Tetragonal YNiSnSb from first principles

The starting structure is that of NdGaSb2 (I-42d), with Ga replaced by Ni, the Sb on one of its sites replaced by Sn, and Nd replaced by Y.

VASP relaxed the atoms and the lattice in PBE, with PBE PAW potentials (Ni_pv, Y_sv, Sn_d, Sb), a 520 eV cutoff, Gaussian smearing of 0.1 eV and 6×6×6 k-points along the computed cell's own vectors. The spins are collinear and spin–orbit coupling is left out, so no moment has an orbital part. An atom's moment is the part within a sphere round it, so the atoms' moments needn't add up to the cell's.

Computing times, on virtual CPUs of a shared Intel Xeon server
Method | k-points | Work | Runs | Total CPU time
PBE (VASP) | 6×6×6 | 1 cell of 16 atoms, relaxed | 7 | 15 h
A total includes any relaxation, mostly from another method's geometry, and further runs for band edges, spin states, other properties or references, whose cells and meshes can differ.

A machine-learned potential finds that the relaxed structure, once disturbed, distorts and gains about 107 meV per atom or more. The PBE formation energy is against the pure elements, each relaxed by the same method, and has no fitted corrections. In a test on known compounds, such values lay typically 0.05 eV per atom from measured enthalpies, and over 0.18 in one case of ten. It doesn't show whether the crystal is stable against other compounds.

The crystal is tetragonal, I-42d (No. 122), with a = 4.468 Å, c = 38.379 Å. These and the sites are of the conventional cell, and the computed one has 16 atoms.

Element | Site | Position | Spin moment in PBE (μB)
Ni | 8d | 0.0276, 3/4, 0.1250 | 0.00
Y | 8c | 0, 0, 0.1902 | 0.00
Sn | 8c | 0, 0, 0.3458 | 0.00
Sb | 4a | 0, 0, 0 | 0.00
Sb | 4b | 0, 0, 1/2 | 0.00

Net spin moment of the 16-atom cell: PBE gives 0.00 μB
Formation energy: PBE gives −0.431 eV/atom
Volume: PBE gives 23.94 Å³ per atom

In PBE the state given has no atom with a moment of 0.1 μB or more, and no gap or one of under 0.1 eV. Its spins started with sizes of 1.5 μB on Ni. The crystal was first relaxed from a start with parallel spins, and two other patterns of signs were then tried at that geometry. Both ended with much the same moments as the first. An order that wasn't tried may lie lower. The relaxation kept the symmetry of the atoms and their starting spins. Any distortions of under 0.02 Å were then averaged out.